Relaxed structures: Ta5B2Ge

The amount of Al in Ta5B2Ge was varied, by putting it in place of one B atom in cells of 32 and 16 atoms. In each cell the atoms and the lattice relaxed.

Ta5B2Ge (I4/mcm), relaxed in r2SCAN:
{"group": "I4/mcm", "cell": {"a": 6.247, "c": 11.614}, "sites": [["B", "8h", 0.1195, 0.3805, 0], ["Ge", "4a", 0, 0, 0.25], ["Ta", "4c", 0, 0, 0], ["Ta", "16l", 0.166, 0.334, 0.3627]]}

Ta5B2Ge (I4/mcm), relaxed in PBEsol:
{"group": "I4/mcm", "cell": {"a": 6.219, "c": 11.563}, "sites": [["B", "8h", 0.1197, 0.3803, 0], ["Ge", "4a", 0, 0, 0.25], ["Ta", "4c", 0, 0, 0], ["Ta", "16l", 0.1659, 0.3341, 0.3628]]}

Ta5B2Ge (I4/mcm), relaxed in HSE06:
{"group": "I4/mcm", "cell": {"a": 6.24, "c": 11.609}, "sites": [["B", "8h", 0.1192, 0.3808, 0], ["Ge", "4a", 0, 0, 0.25], ["Ta", "4c", 0, 0, 0], ["Ta", "16l", 0.1661, 0.3339, 0.3627]]}

Ta5B2Ge (I4/mcm), relaxed in HSEsol:
{"group": "I4/mcm", "cell": {"a": 6.205, "c": 11.539}, "sites": [["B", "8h", 0.1189, 0.3811, 0], ["Ge", "4a", 0, 0, 0.25], ["Ta", "4c", 0, 0, 0], ["Ta", "16l", 0.1663, 0.3337, 0.3626]]}

Al substituting for B in Ta5B2Ge (I4/mcm), 12.5% Al, relaxed in r2SCAN:
{"group": "Amm2", "cell": {"a": 8.9, "b": 11.66, "c": 8.939}, "sites": [["Al", "2b", 0.5, 0, 0.6274], ["B", "2a", 0, 0, 0.1276], ["B", "2a", 0, 0, 0.3695], ["B", "2b", 0.5, 0, 0.876], ["B", "4c", 0.1175, 0, 0.7501], ["B", "4c", 0.3765, 0, 0.2482], ["Ge", "8f", 0.2493, 0.2482, 0.5025], ["Ta", "4c", 0.2441, 0, 0.4966], ["Ta", "4c", 0.2488, 0, 0.0006], ["Ta", "4d", 0, 0.1372, 0.9166], ["Ta", "4d", 0, 0.1376, 0.5854], ["Ta", "4e", 0.5, 0.1364, 0.0823], ["Ta", "4e", 0.5, 0.1424, 0.4037], ["Ta", "8f", 0.1647, 0.1372, 0.2496], ["Ta", "8f", 0.3263, 0.1418, 0.7561]]}

Al substituting for B in Ta5B2Ge (I4/mcm), 12.5% Al, relaxed in PBEsol:
{"group": "Amm2", "cell": {"a": 8.859, "b": 11.605, "c": 8.902}, "sites": [["Al", "2b", 0.5, 0, 0.6268], ["B", "2a", 0, 0, 0.1276], ["B", "2a", 0, 0, 0.3696], ["B", "2b", 0.5, 0, 0.8761], ["B", "4c", 0.1179, 0, 0.7502], ["B", "4c", 0.3762, 0, 0.2482], ["Ge", "8f", 0.2494, 0.248, 0.5026], ["Ta", "4c", 0.2439, 0, 0.4965], ["Ta", "4c", 0.2487, 0, 0.0007], ["Ta", "4d", 0, 0.1372, 0.9165], ["Ta", "4d", 0, 0.1375, 0.5856], ["Ta", "4e", 0.5, 0.1363, 0.0822], ["Ta", "4e", 0.5, 0.1426, 0.4029], ["Ta", "8f", 0.1646, 0.1371, 0.2495], ["Ta", "8f", 0.3261, 0.1417, 0.7564]]}

Al substituting for B in Ta5B2Ge (I4/mcm), 12.5% Al, relaxed in HSE06:
{"group": "Amm2", "cell": {"a": 8.889, "b": 11.656, "c": 8.929}, "sites": [["Al", "2b", 0.5, 0, 0.6272], ["B", "2a", 0, 0, 0.1279], ["B", "2a", 0, 0, 0.3692], ["B", "2b", 0.5, 0, 0.8759], ["B", "4c", 0.1172, 0, 0.75], ["B", "4c", 0.3767, 0, 0.2483], ["Ge", "8f", 0.2493, 0.2483, 0.5024], ["Ta", "4c", 0.2442, 0, 0.4966], ["Ta", "4c", 0.2489, 0, 0.0006], ["Ta", "4d", 0, 0.1372, 0.9167], ["Ta", "4d", 0, 0.1377, 0.5853], ["Ta", "4e", 0.5, 0.1364, 0.0822], ["Ta", "4e", 0.5, 0.1424, 0.4041], ["Ta", "8f", 0.1648, 0.1373, 0.2496], ["Ta", "8f", 0.3265, 0.1418, 0.756]]}

Al substituting for B in Ta5B2Ge (I4/mcm), 12.5% Al, relaxed in HSEsol:
{"group": "Amm2", "cell": {"a": 8.84, "b": 11.583, "c": 8.878}, "sites": [["Al", "2b", 0.5, 0, 0.6271], ["B", "2a", 0, 0, 0.1283], ["B", "2a", 0, 0, 0.3688], ["B", "2b", 0.5, 0, 0.8759], ["B", "4c", 0.1175, 0, 0.75], ["B", "4c", 0.3769, 0, 0.2484], ["Ge", "8f", 0.2493, 0.2482, 0.5024], ["Ta", "4c", 0.2442, 0, 0.4966], ["Ta", "4c", 0.2489, 0, 0.0006], ["Ta", "4d", 0, 0.1373, 0.9168], ["Ta", "4d", 0, 0.1378, 0.5852], ["Ta", "4e", 0.5, 0.1366, 0.0821], ["Ta", "4e", 0.5, 0.1426, 0.4041], ["Ta", "8f", 0.165, 0.1374, 0.2496], ["Ta", "8f", 0.3264, 0.1418, 0.756]]}

Al substituting for B in Ta5B2Ge (I4/mcm), 25% Al, relaxed in r2SCAN:
{"group": "Fmm2", "cell": {"a": 8.973, "b": 11.704, "c": 9.035}, "sites": [["Al", "4a", 0, 0, 0.6232], ["B", "4a", 0, 0, 0.3748], ["B", "8d", 0.1213, 0, 0.002], ["Ge", "8b", 0.25, 0.25, 0.2453], ["Ta", "8c", 0, 0.1368, 0.1669], ["Ta", "8c", 0, 0.1423, 0.8457], ["Ta", "8d", 0.2453, 0, 0.2528], ["Ta", "16e", 0.1723, 0.1419, 0.4941]]}

Al substituting for B in Ta5B2Ge (I4/mcm), 25% Al, relaxed in PBEsol:
{"group": "Fmm2", "cell": {"a": 8.929, "b": 11.646, "c": 9.001}, "sites": [["Al", "4a", 0, 0, 0.6238], ["B", "4a", 0, 0, 0.3747], ["B", "8d", 0.1218, 0, 0.002], ["Ge", "8b", 0.25, 0.25, 0.2449], ["Ta", "8c", 0, 0.1366, 0.1669], ["Ta", "8c", 0, 0.1425, 0.8465], ["Ta", "8d", 0.2452, 0, 0.2529], ["Ta", "16e", 0.1726, 0.1418, 0.4938]]}

Al substituting for B in Ta5B2Ge (I4/mcm), 25% Al, relaxed in HSE06:
{"group": "Fmm2", "cell": {"a": 8.963, "b": 11.702, "c": 9.022}, "sites": [["Al", "4a", 0, 0, 0.6234], ["B", "4a", 0, 0, 0.3748], ["B", "8d", 0.1211, 0, 0.0021], ["Ge", "8b", 0.25, 0.25, 0.2454], ["Ta", "8c", 0, 0.1369, 0.1669], ["Ta", "8c", 0, 0.1424, 0.8454], ["Ta", "8d", 0.2453, 0, 0.2528], ["Ta", "16e", 0.1721, 0.142, 0.4942]]}

Al substituting for B in Ta5B2Ge (I4/mcm), 25% Al, relaxed in HSEsol:
{"group": "Fmm2", "cell": {"a": 8.91, "b": 11.63, "c": 8.971}, "sites": [["Al", "4a", 0, 0, 0.6234], ["B", "4a", 0, 0, 0.3748], ["B", "8d", 0.1208, 0, 0.002], ["Ge", "8b", 0.25, 0.25, 0.2454], ["Ta", "8c", 0, 0.137, 0.1671], ["Ta", "8c", 0, 0.1426, 0.8452], ["Ta", "8d", 0.2453, 0, 0.2529], ["Ta", "16e", 0.1723, 0.142, 0.4942]]}
